Relaxed structures from a DFT study of interstitial Cl in MoS2 (R3m)

They can include metastable forms and reference structures, such as a clean host or a free molecule. Learned potentials proposed many of the starting structures, and made any amorphous part.

A periodic cell (ClMo16S32, charge -1), relaxed in r2SCAN+rVV10:
49
Lattice="6.3508 -3.6667 -6.1949 0 7.3333 -6.1949 6.3508 3.6667 6.1949" pbc="T T T"
Cl 7.939 4.565 -9.39
S 4.799 0.98 -7.776
S 3.248 3.662 -7.776
S 7.94 1.008 -7.733
S 4.837 6.372 -7.734
S 11.044 6.373 -7.732
S 6.345 3.665 -7.531
S 9.535 3.665 -7.531
S 7.94 6.419 -7.543
Mo 6.345 1.812 -6.103
Mo 9.537 1.812 -6.102
Mo 4.742 4.584 -6.102
Mo 11.14 4.584 -6.101
Mo 6.341 7.347 -6.109
Mo 9.541 7.347 -6.109
Mo 7.941 4.582 -5.982
S 6.293 -1.796 -4.832
S 1.59 6.347 -4.829
S 4.721 0.864 -4.652
S 3.11 3.655 -4.652
S 7.94 0.82 -4.609
S 4.68 6.467 -4.616
S 11.201 6.466 -4.615
S 6.298 3.634 -4.495
S 9.583 3.634 -4.494
S 7.941 6.482 -4.501
S 3.197 1.848 -1.675
S 6.388 1.771 -1.586
S 9.491 1.771 -1.586
S 4.73 4.646 -1.581
S 7.939 4.586 -1.578
S 6.281 7.328 -1.58
Mo 3.183 -0.006 -0.115
Mo 1.59 2.762 -0.114
Mo 4.805 2.77 -0.122
Mo 11.077 2.77 -0.122
Mo 7.941 8.205 -0.121
Mo 7.941 2.743 -0.035
Mo 6.348 5.502 -0.028
Mo 9.533 5.502 -0.029
S 3.237 1.87 1.363
S 6.334 1.892 1.539
S 9.547 1.892 1.539
S 4.809 4.53 1.543
S 7.941 4.58 1.512
S 6.421 7.321 1.544
S 7.94 2.725 4.516
S 6.332 5.515 4.52
Mo 6.348 3.661 6.081

A periodic cell (ClMo16S32, charge +1), relaxed in r2SCAN+rVV10:
49
Lattice="6.3508 -3.6667 -6.1949 0 7.3333 -6.1949 6.3508 3.6667 6.1949" pbc="T T T"
Mo 6.359 3.663 -12.35
S 7.897 0.999 -7.819
S 4.812 6.337 -7.803
S 6.367 3.678 -7.698
S 9.496 3.624 -7.574
S 11.105 6.409 -7.572
S 7.882 6.413 -7.548
Mo 7.802 -0.876 -6.385
Mo 3.146 7.189 -6.363
Mo 6.324 1.825 -6.191
Mo 9.498 1.773 -6.156
Mo 4.747 4.558 -6.18
Mo 7.902 4.553 -6.056
Mo 11.096 4.555 -6.065
Mo 6.28 7.334 -6.138
Mo 9.5 7.327 -6.057
S 6.365 -1.799 -4.683
S 7.884 0.832 -4.679
S 1.622 6.406 -4.668
S 4.663 6.405 -4.659
S 4.733 0.894 -4.642
S 3.146 3.642 -4.632
S 6.284 3.618 -4.577
S 9.501 3.584 -4.53
S 7.861 6.424 -4.522
S 11.14 6.424 -4.531
S 3.151 1.81 -1.7
S 6.412 1.773 -1.611
S 12.579 1.774 -1.623
S 4.747 4.66 -1.618
S 7.835 10.002 -1.615
S 9.494 1.755 -1.513
S 7.915 4.564 -1.542
S 11.077 4.568 -1.547
S 6.277 7.34 -1.507
S 9.499 7.31 -1.54
Mo 4.844 2.792 -0.175
Mo 7.925 2.718 0.008
Mo 11.069 2.72 0
Mo 6.322 5.49 0.007
Mo 9.498 5.48 0.004
Mo 7.899 8.223 0.01
S 3.144 1.82 0.972
S 6.279 1.869 1.53
S 4.758 4.504 1.523
S 9.501 1.86 1.616
S 7.914 4.562 1.556
S 6.359 7.289 1.613
Cl 3.064 1.864 2.881

A periodic cell (ClMo16S32, atomic moments summing to 0.9 μB), relaxed in r2SCAN+rVV10:
49
Lattice="6.3508 -3.6667 -6.1949 0 7.3333 -6.1949 6.3508 3.6667 6.1949" pbc="T T T"
Mo 6.35 3.66 -12.346
S 7.902 1.029 -7.839
S 4.829 6.325 -7.812
S 6.381 3.687 -7.706
S 9.507 3.627 -7.581
S 7.885 6.416 -7.551
S 11.108 6.402 -7.576
Mo 7.738 -0.808 -6.377
Mo 3.185 7.15 -6.354
Mo 6.343 1.846 -6.193
Mo 9.497 1.775 -6.158
Mo 4.768 4.555 -6.179
Mo 7.91 4.555 -6.061
Mo 11.101 4.557 -6.067
Mo 6.28 7.329 -6.137
Mo 9.503 7.318 -6.061
S 6.342 -1.81 -4.668
S 7.885 0.865 -4.658
S 1.619 6.402 -4.663
S 4.74 0.901 -4.648
S 3.157 3.637 -4.636
S 6.3 3.625 -4.574
S 4.682 6.391 -4.642
S 9.508 3.585 -4.533
S 7.867 6.423 -4.523
S 11.139 6.42 -4.533
S 3.112 1.806 -1.666
S 6.399 1.769 -1.608
S 12.565 1.761 -1.625
S 4.747 4.651 -1.613
S 7.838 10.005 -1.602
S 9.488 1.753 -1.512
S 7.916 4.56 -1.542
S 11.088 4.575 -1.543
S 6.286 7.336 -1.506
S 9.51 7.309 -1.536
Mo 4.836 2.784 -0.166
Mo 7.916 2.717 0.007
Mo 11.068 2.715 -0.003
Mo 6.326 5.486 0.007
Mo 9.499 5.476 0.003
Mo 7.908 8.218 0.012
S 3.088 1.816 0.927
S 6.272 1.864 1.533
S 4.754 4.502 1.524
S 9.498 1.857 1.61
S 7.915 4.557 1.554
S 6.367 7.284 1.613
Cl 3.052 1.872 2.856

A periodic cell (ClMo16S32, charge +1), relaxed in r2SCAN+rVV10:
49
Lattice="6.3508 -3.6667 -6.1949 0 7.3333 -6.1949 6.3508 3.6667 6.1949" pbc="T T T"
S 4.757 0.942 -7.751
S 6.336 3.625 -7.838
S 3.202 3.667 -7.663
Mo 7.961 4.506 -6.338
Mo 4.795 -0.908 -6.233
Mo 6.376 1.834 -6.23
Mo 4.82 4.592 -6.224
Mo 3.214 1.831 -6.128
Mo 1.665 4.615 -6.057
Mo 11.081 4.621 -6.132
S 7.962 6.429 -5.074
S 4.808 6.48 -4.77
S 6.389 -1.819 -4.678
S 7.961 0.909 -4.673
S 6.415 3.673 -4.696
S 9.477 3.668 -4.656
S 11.109 6.489 -4.656
S 4.833 0.895 -4.636
S 3.292 3.683 -4.571
S 1.644 6.499 -4.608
Cl 7.274 6.82 -3.172
S 4.717 -0.952 -1.677
S 7.995 -0.929 -1.712
S 6.377 1.923 -1.679
S 3.188 1.847 -1.624
S 9.568 1.904 -1.645
S 1.628 4.596 -1.585
S 3.268 7.302 -1.603
S 4.856 10.048 -1.602
S 4.845 4.639 -1.54
S 7.964 4.597 -1.467
S 7.947 10.014 -1.548
S 6.391 7.332 -1.231
Mo 6.318 0.041 -0.226
Mo 3.183 0.006 -0.075
Mo 9.628 0.051 -0.149
Mo 1.617 2.756 -0.051
Mo 4.781 2.766 -0.072
Mo 0.04 -0.007 -0.013
Mo 7.974 2.73 -0.031
Mo 3.216 5.504 -0.011
Mo 6.384 5.45 0.139
S 6.338 1.796 1.43
S 3.205 1.834 1.487
S 9.572 1.804 1.488
S 4.739 4.522 1.586
S 8.004 4.504 1.625
S 6.347 7.356 1.667
S 6.382 5.487 4.608

A periodic cell (ClMo16S32, charge +1), relaxed in r2SCAN+rVV10:
49
Lattice="6.3508 -3.6667 -6.1949 0 7.3333 -6.1949 6.3508 3.6667 6.1949" pbc="T T T"
Mo 6.357 3.669 -12.363
S 3.156 3.75 -7.779
S 6.353 3.772 -7.815
S 1.622 6.445 -7.686
S 11.102 6.429 -7.715
S 4.76 6.42 -7.584
Mo 6.432 1.888 -6.382
Mo 7.909 -0.9 -6.16
Mo 1.586 4.599 -6.166
Mo 4.758 4.562 -6.154
Mo 7.943 4.604 -6.197
Mo 11.113 4.592 -6.179
Mo 3.164 7.335 -6.062
Mo 9.512 7.339 -6.147
Mo 6.349 7.309 -6.011
S 4.768 0.928 -5.113
S 7.912 0.985 -4.706
S 6.387 3.62 -4.697
S 6.309 -1.819 -4.644
S 3.159 3.637 -4.642
S 9.522 3.67 -4.643
S 1.549 6.404 -4.57
S 7.977 6.374 -4.554
S 11.117 6.415 -4.612
S 4.74 6.354 -4.512
Cl 5.251 1.193 -3.234
S 11.083 4.577 -1.666
S 9.45 1.797 -1.554
S 7.863 4.547 -1.553
S 1.671 4.552 -1.624
S 3.187 7.353 -1.552
S 7.885 -0.86 -1.482
S 4.779 4.523 -1.491
S 6.347 7.33 -1.519
S 3.169 1.844 -1.393
S 6.362 1.852 -1.235
Mo 11.116 2.651 -0.109
Mo 9.432 5.561 -0.107
Mo 3.195 5.505 -0.009
Mo 6.338 5.494 0.045
Mo 7.987 2.783 0.119
Mo 4.736 2.776 0.179
S 9.6 1.842 1.591
S 4.739 4.652 1.64
S 7.973 4.651 1.591
S 6.34 7.346 1.579
S 3.101 1.861 1.679
S 6.382 1.861 1.723
S 6.402 5.454 4.605

A periodic cell (ClMo16S32, atomic moments summing to 0.8 μB), relaxed in r2SCAN+rVV10:
49
Lattice="6.3508 -3.6667 -6.1949 0 7.3333 -6.1949 6.3508 3.6667 6.1949" pbc="T T T"
Cl 6.36 4.639 -9.316
S 4.783 1 -7.801
S 7.93 0.998 -7.794
S 3.254 3.672 -7.727
S 9.458 3.671 -7.719
S 4.782 6.363 -7.665
S 7.934 6.362 -7.66
S 6.359 3.618 -7.403
Mo 6.353 1.741 -6.078
Mo 6.356 7.317 -6.137
Mo 4.736 4.577 -6.041
Mo 7.975 4.575 -6.035
S 6.351 -1.79 -5.077
S 1.53 6.409 -4.778
S 11.191 6.416 -4.774
S 4.702 0.812 -4.655
S 8.002 0.811 -4.651
S 3.088 3.63 -4.605
S 9.624 3.632 -4.598
S 4.713 6.47 -4.578
S 7.999 6.472 -4.574
S 6.352 3.6 -4.481
S 3.241 1.793 -1.665
S 9.463 1.789 -1.667
S 6.353 1.756 -1.581
S 4.753 4.582 -1.59
S 7.952 4.58 -1.594
S 6.353 7.303 -1.623
Mo 1.647 2.768 -0.192
Mo 11.06 2.771 -0.197
Mo 4.782 2.727 -0.061
Mo 7.926 2.726 -0.063
Mo 6.355 5.486 -0.053
Mo 4.772 8.225 -0.064
Mo 7.942 8.223 -0.072
Mo 3.165 -0.006 -0.046
Mo 9.547 -0.006 -0.043
Mo 3.183 5.49 -0.005
Mo 9.527 5.491 -0.013
S 3.15 1.844 1.463
S 9.56 1.847 1.46
S 6.356 1.857 1.542
S 4.789 4.552 1.512
S 7.924 4.553 1.508
S 6.359 7.32 1.497
S 6.356 5.522 4.418
S 4.706 2.689 4.517
S 8.009 2.691 4.512
Mo 6.357 3.624 5.964

A periodic cell (ClMo16S32, charge +1), relaxed in r2SCAN+rVV10:
49
Lattice="6.3508 -3.6667 -6.1949 0 7.3333 -6.1949 6.3508 3.6667 6.1949" pbc="T T T"
Cl 6.358 4.607 -9.322
S 3.249 3.668 -7.739
S 9.463 3.669 -7.738
S 4.772 6.387 -7.675
S 7.939 6.388 -7.673
S 6.357 3.672 -7.408
Mo 6.356 1.74 -6.142
Mo 4.713 4.602 -6.057
Mo 7.997 4.602 -6.056
Mo 6.355 7.326 -6.14
S 6.356 -1.842 -5.043
S 1.537 6.385 -4.772
S 11.174 6.386 -4.771
S 4.728 0.832 -4.664
S 7.983 0.831 -4.663
S 3.093 3.633 -4.612
S 9.618 3.634 -4.61
S 4.713 6.475 -4.578
S 7.997 6.476 -4.576
S 6.355 3.611 -4.538
S 3.238 1.798 -1.652
S 9.473 1.798 -1.651
S 6.355 1.772 -1.571
S 1.589 4.638 -1.61
S 4.754 4.575 -1.59
S 7.956 4.575 -1.59
S 11.122 4.638 -1.611
S 6.355 7.296 -1.631
Mo 1.661 2.765 -0.154
Mo 11.051 2.765 -0.153
Mo 6.355 5.486 -0.055
Mo 4.768 8.214 -0.074
Mo 7.943 8.214 -0.076
Mo 3.163 -0.002 -0.041
Mo 9.547 -0.002 -0.04
Mo 4.775 2.729 -0.049
Mo 7.935 2.729 -0.048
Mo 3.174 5.492 -0.015
Mo 9.537 5.492 -0.016
S 3.16 1.842 1.483
S 9.551 1.843 1.483
S 6.355 1.862 1.545
S 4.783 4.562 1.513
S 7.929 4.563 1.512
S 6.356 7.318 1.491
S 4.705 2.687 4.517
S 8.006 2.687 4.515
S 6.355 5.512 4.475
Mo 6.356 3.593 5.977

A periodic cell (ClMo32S64, charge -1), relaxed in r2SCAN+rVV10:
97
Lattice="-12.7017 0 0 -6.3508 -11 0 -6.3508 -3.6667 12.3898" pbc="T T T"
Mo -19.047 -10.995 0.113
Mo -15.882 -10.996 0.113
Mo -17.466 -8.253 0.113
Mo -14.29 -8.248 0.116
Mo -11.115 -8.247 0.122
Mo -7.94 -8.248 0.118
Mo -12.701 -5.5 0.123
Mo -9.529 -5.5 0.124
Mo -11.114 -2.749 0.118
Mo -12.711 -10.981 0.198
Mo -9.517 -10.98 0.198
Mo -15.867 -5.515 0.199
Mo -6.364 -5.516 0.2
Mo -14.268 -2.748 0.2
Mo -7.961 -2.75 0.201
Mo -4.764 -2.748 0.269
S -15.882 -9.168 1.659
S -6.347 -9.167 1.661
S -12.71 -9.129 1.695
S -9.52 -9.129 1.696
S -4.764 -6.46 1.717
S -14.262 -6.441 1.695
S -11.116 -6.416 1.665
S -7.968 -6.44 1.697
S -12.666 -3.678 1.697
S -9.563 -3.678 1.697
S -11.114 -0.91 1.661
S -7.977 -0.893 1.717
S -1.548 -0.891 1.716
S -6.384 -3.684 1.777
S -3.142 -3.684 1.776
S -4.763 -0.877 1.775
S -12.747 -11.012 4.548
S -9.481 -11.012 4.55
S -11.113 -8.265 4.498
S -12.717 -5.489 4.498
S -9.51 -5.489 4.499
S -19.03 -10.986 4.618
S -15.899 -10.986 4.617
S -17.465 -8.275 4.617
S -14.33 -8.272 4.567
S -7.897 -8.272 4.566
S -15.911 -5.532 4.551
S -6.316 -5.532 4.551
S -14.277 -2.702 4.552
S -11.114 -2.701 4.567
S -7.95 -2.702 4.55
S -4.762 -2.749 4.575
Mo -11.115 -10.119 6.035
Mo -12.71 -7.336 6.048
Mo -9.518 -7.336 6.047
Mo -14.323 -4.563 6.036
Mo -11.114 -4.572 6.048
Mo -7.904 -4.562 6.037
Mo -14.293 -10.082 6.145
Mo -7.936 -10.081 6.145
Mo -15.88 -7.336 6.146
Mo -6.349 -7.335 6.146
Mo -4.763 -4.587 6.115
Mo -12.7 -1.829 6.146
Mo -9.529 -1.828 6.146
Mo -6.355 -1.828 6.114
Mo -3.171 -1.829 6.115
Mo -17.465 -10.082 6.189
S -11.113 -8.316 7.54
S -12.761 -5.464 7.54
S -9.465 -5.464 7.54
S -19.07 -11.008 7.727
S -15.86 -11.008 7.726
S -12.676 -10.995 7.665
S -9.554 -10.994 7.664
S -17.466 -8.23 7.727
S -14.253 -8.228 7.677
S -7.976 -8.227 7.678
S -15.862 -5.478 7.666
S -6.365 -5.478 7.666
S -14.3 -2.773 7.665
S -11.114 -2.791 7.679
S -7.927 -2.77 7.665
S -4.763 -2.748 7.671
Cl -11.118 -6.42 9.235
S -22.224 -12.83 10.939
S -12.705 -12.829 10.939
S -17.464 -4.587 10.939
S -19.05 -12.856 10.97
S -15.88 -12.854 10.97
S -20.659 -10.067 10.971
S -17.465 -10.082 10.951
S -14.272 -10.067 10.971
S -11.115 -10.049 10.996
S -19.073 -7.324 10.971
S -15.856 -7.324 10.972
S -14.262 -4.599 10.996
S -7.963 -4.596 10.996
S -12.727 -7.345 11.121
S -9.501 -7.344 11.119
S -11.113 -4.557 11.118

A periodic cell (ClMo32S64, charge +1), relaxed in r2SCAN+rVV10:
97
Lattice="-12.7017 0 0 -6.3508 -11 0 -6.3508 -3.6667 12.3898" pbc="T T T"
Mo -15.878 -11.001 0.091
Mo -17.465 -8.25 0.088
Mo -14.29 -8.25 0.091
Mo -11.114 -8.252 0.095
Mo -7.938 -8.251 0.092
Mo -12.701 -5.502 0.09
Mo -9.526 -5.501 0.067
Mo -6.352 -5.501 0.091
Mo -11.112 -2.751 0.091
Mo -7.939 -2.751 0.095
Mo -19.025 -10.985 0.155
Mo -12.732 -10.984 0.166
Mo -9.524 -10.99 0.179
Mo -15.878 -5.531 0.154
Mo -14.281 -2.756 0.172
Mo -4.771 -2.758 0.179
S -15.879 -9.167 1.638
S -11.105 -6.412 1.628
S -7.947 -6.414 1.628
S -9.528 -3.679 1.629
S -12.712 -9.133 1.668
S -9.524 -9.132 1.671
S -6.342 -9.136 1.663
S -14.267 -6.439 1.661
S -4.786 -6.441 1.662
S -12.671 -3.686 1.665
S -6.382 -3.688 1.67
S -3.173 -3.693 1.721
S -11.084 -0.927 1.663
S -7.974 -0.927 1.668
S -4.782 -0.907 1.728
S -1.564 -0.908 1.721
S -9.524 -5.502 4.447
S -11.173 -8.315 4.512
S -7.881 -8.314 4.513
S -12.79 -5.521 4.508
S -6.266 -5.519 4.513
S -11.14 -2.664 4.508
S -7.913 -2.667 4.512
S -19.041 -10.99 4.601
S -15.878 -10.968 4.609
S -12.717 -10.992 4.601
S -9.528 -11.015 4.601
S -17.439 -8.265 4.609
S -14.318 -8.266 4.609
S -15.881 -5.516 4.599
S -14.306 -2.741 4.597
S -4.751 -2.742 4.601
Mo -9.528 -7.436 5.976
Mo -11.203 -4.533 5.965
Mo -7.851 -4.532 5.974
Mo -11.127 -10.089 6.138
Mo -7.932 -10.088 6.139
Mo -12.702 -7.332 6.107
Mo -6.354 -7.332 6.11
Mo -14.303 -4.589 6.134
Mo -4.755 -4.589 6.138
Mo -12.705 -1.822 6.134
Mo -9.528 -1.835 6.107
Mo -6.353 -1.82 6.138
Mo -17.468 -10.084 6.174
Mo -14.289 -10.084 6.174
Mo -15.879 -7.33 6.173
Mo -3.177 -1.832 6.159
S -9.528 -5.498 7.175
S -11.085 -8.23 7.638
S -7.971 -8.23 7.641
S -12.67 -5.479 7.632
S -6.385 -5.483 7.64
S -11.117 -2.789 7.632
S -7.941 -2.786 7.638
S -19.064 -11.007 7.716
S -15.879 -11.03 7.713
S -12.695 -11.005 7.719
S -9.529 -10.992 7.706
S -17.491 -8.235 7.713
S -14.265 -8.234 7.713
S -15.878 -5.488 7.717
S -14.284 -2.755 7.703
S -4.771 -2.753 7.705
Cl -9.595 -5.453 9.087
S -19.053 -12.853 10.946
S -15.877 -12.869 10.949
S -22.226 -12.835 10.92
S -12.701 -12.85 10.939
S -20.654 -10.078 10.94
S -17.472 -10.092 10.913
S -14.28 -10.09 10.912
S -11.1 -10.076 10.938
S -19.08 -7.318 10.946
S -15.874 -7.324 10.913
S -12.672 -7.316 10.949
S -17.476 -4.576 10.94
S -14.274 -4.575 10.945
S -9.525 -7.382 11.06
S -11.161 -4.558 11.08
S -7.894 -4.56 11.061

A periodic cell (ClMo32S64, atomic moments summing to 0.8 μB), relaxed in r2SCAN+rVV10:
97
Lattice="-12.7017 0 0 -6.3508 -11 0 -6.3508 -3.6667 12.3898" pbc="T T T"
S -6.351 -9.103 1.135
S -15.915 -9.166 1.442
S -9.489 -9.166 1.443
S -11.148 -0.918 1.406
S -1.554 -0.917 1.406
S -12.702 -9.172 1.515
S -7.939 -6.453 1.451
S -4.764 -6.453 1.45
S -14.294 -6.432 1.501
S -11.11 -6.432 1.501
S -12.702 -3.665 1.485
S -9.547 -3.675 1.505
S -6.351 -3.699 1.515
S -3.156 -3.675 1.505
S -7.967 -0.915 1.51
S -4.736 -0.915 1.51
Cl -19.05 -9.979 3.136
S -12.701 -10.98 4.721
S -14.306 -8.239 4.737
S -11.097 -8.239 4.737
S -15.875 -5.502 4.739
S -12.701 -5.485 4.737
S -9.528 -5.502 4.738
S -6.35 -5.521 4.745
S -7.958 -2.734 4.73
S -4.743 -2.734 4.73
S -15.926 -10.978 4.785
S -9.477 -10.979 4.785
S -17.448 -8.253 4.843
S -7.955 -8.253 4.842
S -14.261 -2.732 4.795
S -11.142 -2.732 4.794
S -19.052 -11.061 5.058
Mo -22.226 -12.827 6.32
Mo -15.878 -12.827 6.32
Mo -12.701 -12.822 6.269
Mo -14.29 -10.075 6.292
Mo -11.113 -10.075 6.292
Mo -15.866 -7.313 6.33
Mo -12.701 -7.329 6.279
Mo -9.537 -7.313 6.33
Mo -17.464 -4.575 6.283
Mo -14.297 -4.587 6.305
Mo -11.106 -4.587 6.304
Mo -7.939 -4.575 6.283
Mo -20.662 -10.069 6.433
Mo -17.442 -10.069 6.434
Mo -19.052 -7.322 6.354
Mo -19.052 -12.897 6.463
S -12.701 -10.995 7.827
S -14.267 -8.243 7.846
S -11.136 -8.243 7.846
S -12.701 -5.511 7.84
S -7.919 -2.745 7.832
S -4.783 -2.745 7.832
S -15.822 -11.009 7.899
S -9.581 -11.009 7.899
S -17.446 -8.2 7.926
S -7.958 -8.2 7.925
S -15.884 -5.479 7.856
S -9.519 -5.479 7.855
S -6.351 -5.46 7.852
S -14.34 -2.798 7.913
S -11.062 -2.799 7.913
S -19.052 -11.011 8
S -12.702 -12.818 10.614
S -22.168 -12.855 10.716
S -15.938 -12.855 10.717
S -14.307 -10.021 10.718
S -11.098 -10.021 10.717
S -17.425 -4.627 10.704
S -7.979 -4.626 10.704
S -19.053 -12.864 10.792
S -20.634 -10.091 10.789
S -17.472 -10.092 10.789
S -19.053 -7.365 10.767
S -15.858 -7.34 10.781
S -12.702 -7.318 10.798
S -9.546 -7.339 10.781
S -14.265 -4.611 10.794
S -11.139 -4.611 10.794
Mo -14.332 -11.889 12.178
Mo -11.072 -11.89 12.178
Mo -6.351 -3.691 12.173
Mo -20.633 -11.932 12.326
Mo -17.473 -11.932 12.326
Mo -19.053 -9.179 12.339
Mo -15.881 -9.167 12.326
Mo -12.702 -9.173 12.307
Mo -9.523 -9.167 12.326
Mo -17.462 -6.435 12.3
Mo -7.942 -6.434 12.3
Mo -15.877 -3.677 12.292
Mo -9.527 -3.677 12.293
Mo -14.291 -6.428 12.358
Mo -11.113 -6.428 12.358
Mo -12.702 -3.681 12.36

A periodic cell (ClMo32S64, charge +1), relaxed in r2SCAN+rVV10:
97
Lattice="-12.7017 0 0 -6.3508 -11 0 -6.3508 -3.6667 12.3898" pbc="T T T"
Mo -19.046 -11.009 0.094
Mo -15.87 -11.002 0.082
Mo -12.696 -11.005 0.064
Mo -9.52 -11.002 0.072
Mo -17.456 -8.258 0.056
Mo -14.286 -8.258 0.081
Mo -11.102 -8.277 0.116
Mo -7.93 -8.259 0.069
Mo -15.869 -5.505 0.094
Mo -9.511 -5.511 0.143
Mo -6.34 -5.506 0.069
Mo -7.91 -2.751 0.117
Mo -4.76 -2.757 0.073
Mo -12.691 -5.552 0.213
Mo -14.332 -2.728 0.17
Mo -11.065 -2.735 0.214
S -15.878 -9.169 1.621
S -12.709 -9.195 1.637
S -9.503 -9.188 1.635
S -6.339 -9.161 1.618
S -7.9 -6.441 1.639
S -4.764 -6.434 1.618
S -6.322 -3.681 1.636
S -7.918 -0.9 1.637
S -4.764 -0.918 1.617
S -14.327 -6.461 1.682
S -11.075 -6.469 1.714
S -12.711 -3.664 1.748
S -9.463 -3.678 1.714
S -3.218 -3.679 1.669
S -11.096 -0.865 1.684
S -1.6 -0.878 1.669
S -19.091 -11.043 4.534
S -15.84 -11.037 4.548
S -17.448 -8.261 4.47
S -14.239 -8.266 4.548
S -8.01 -8.269 4.498
S -15.861 -5.447 4.535
S -6.371 -5.431 4.499
S -12.694 -11.006 4.609
S -9.56 -11.014 4.596
S -11.141 -8.268 4.585
S -12.707 -5.494 4.599
S -9.56 -5.482 4.566
S -11.122 -2.75 4.599
S -14.306 -2.742 4.603
S -7.938 -2.721 4.587
S -4.769 -2.717 4.598
Mo -17.473 -10.147 6.034
Mo -15.827 -7.298 6.033
Mo -6.407 -7.303 5.967
Mo -14.296 -10.081 6.136
Mo -7.95 -10.081 6.098
Mo -12.704 -7.335 6.142
Mo -9.552 -7.329 6.098
Mo -14.298 -4.573 6.142
Mo -11.125 -4.578 6.145
Mo -7.956 -4.567 6.099
Mo -4.773 -4.578 6.099
Mo -12.717 -1.833 6.142
Mo -9.528 -1.832 6.143
Mo -11.122 -10.079 6.163
Mo -6.359 -1.831 6.164
Mo -3.183 -1.83 6.165
S -17.468 -8.249 7.337
S -7.943 -8.219 7.592
S -6.383 -5.515 7.594
S -19.051 -10.979 7.656
S -15.905 -10.989 7.67
S -12.719 -10.991 7.716
S -9.511 -10.981 7.704
S -14.313 -8.235 7.67
S -11.109 -8.232 7.701
S -15.896 -5.515 7.656
S -12.711 -5.498 7.704
S -9.525 -5.504 7.674
S -7.953 -2.767 7.7
S -4.773 -2.775 7.704
S -14.291 -2.75 7.714
S -11.123 -2.746 7.705
Cl -18.162 -7.848 9.254
S -12.697 -12.856 10.902
S -22.212 -12.845 10.9
S -19.039 -12.828 10.915
S -15.879 -12.834 10.912
S -14.305 -10.076 10.923
S -11.094 -10.08 10.902
S -12.703 -7.335 10.912
S -9.501 -7.332 10.937
S -14.288 -4.601 10.916
S -11.105 -4.59 10.898
S -7.93 -4.609 10.938
S -20.595 -10.067 10.956
S -17.462 -10.112 11.015
S -15.852 -7.323 11.016
S -17.457 -4.633 10.956
S -19.041 -7.34 11.222

A periodic cell (ClMo32S64, charge +1), relaxed in r2SCAN+rVV10:
97
Lattice="-12.7017 0 0 -6.3508 -11 0 -6.3508 -3.6667 12.3898" pbc="T T T"
Mo -19.055 -11.001 0.081
Mo -9.527 -11 0.1
Mo -7.935 -8.251 0.085
Mo -17.487 -8.243 0.132
Mo -15.876 -5.5 0.088
Mo -12.701 -5.503 0.101
Mo -9.524 -5.498 0.085
Mo -6.349 -5.5 0.077
Mo -14.29 -2.752 0.064
Mo -11.115 -2.753 0.081
Mo -7.942 -2.774 0.132
Mo -4.761 -2.752 0.088
Mo -15.885 -11.006 0.152
Mo -12.701 -11.031 0.204
Mo -14.314 -8.237 0.204
Mo -11.073 -8.227 0.182
S -6.374 -9.176 1.649
S -7.931 -6.414 1.629
S -4.774 -6.393 1.648
S -12.708 -3.657 1.626
S -9.545 -3.684 1.649
S -6.334 -3.689 1.648
S -3.168 -3.665 1.625
S -1.581 -0.93 1.626
S -15.92 -9.169 1.717
S -12.686 -9.16 1.75
S -9.48 -9.176 1.676
S -14.298 -6.371 1.683
S -11.097 -6.374 1.677
S -7.96 -0.955 1.717
S -11.143 -0.935 1.651
S -4.725 -0.95 1.681
S -19.029 -10.92 4.493
S -9.547 -10.936 4.528
S -12.655 -5.554 4.526
S -15.922 -5.55 4.535
S -14.306 -2.762 4.461
S -11.03 -2.773 4.492
S -4.826 -2.769 4.537
S -15.846 -10.984 4.573
S -12.7 -10.995 4.6
S -14.283 -8.256 4.6
S -17.468 -8.226 4.588
S -11.097 -8.243 4.605
S -7.933 -8.217 4.601
S -9.492 -5.516 4.601
S -6.363 -5.511 4.609
S -7.917 -2.768 4.588
Mo -12.63 -1.794 5.947
Mo -14.285 -4.667 6.015
Mo -3.244 -1.791 6.016
Mo -17.451 -10.068 6.105
Mo -14.281 -10.081 6.149
Mo -11.108 -10.073 6.142
Mo -7.932 -10.082 6.1
Mo -15.88 -7.336 6.142
Mo -12.688 -7.337 6.142
Mo -11.107 -4.582 6.098
Mo -4.758 -4.583 6.128
Mo -9.504 -1.833 6.105
Mo -6.352 -1.838 6.142
Mo -9.521 -7.333 6.169
Mo -6.344 -7.333 6.167
Mo -7.933 -4.58 6.166
S -14.28 -2.748 7.261
S -19.027 -11.03 7.597
S -12.711 -5.482 7.65
S -11.124 -2.718 7.597
S -15.881 -11.005 7.68
S -12.694 -11.002 7.706
S -9.513 -11.021 7.651
S -17.452 -8.266 7.705
S -11.114 -8.252 7.717
S -7.93 -8.279 7.707
S -14.284 -8.246 7.706
S -15.849 -5.488 7.662
S -9.546 -5.481 7.705
S -6.331 -5.491 7.715
S -7.944 -2.735 7.705
S -4.737 -2.737 7.663
Cl -20.131 -13.46 9.147
S -12.691 -12.828 10.926
S -14.29 -10.085 10.912
S -11.108 -10.098 10.928
S -19.047 -7.349 10.912
S -15.865 -7.329 10.926
S -12.71 -7.324 10.928
S -9.534 -7.34 10.908
S -17.441 -4.572 10.934
S -7.947 -4.574 10.911
S -22.253 -12.816 11.03
S -15.895 -12.824 10.95
S -20.636 -10.126 10.958
S -17.464 -10.105 10.95
S -14.285 -4.616 11.03
S -11.147 -4.561 10.958
S -19.03 -12.823 11.172
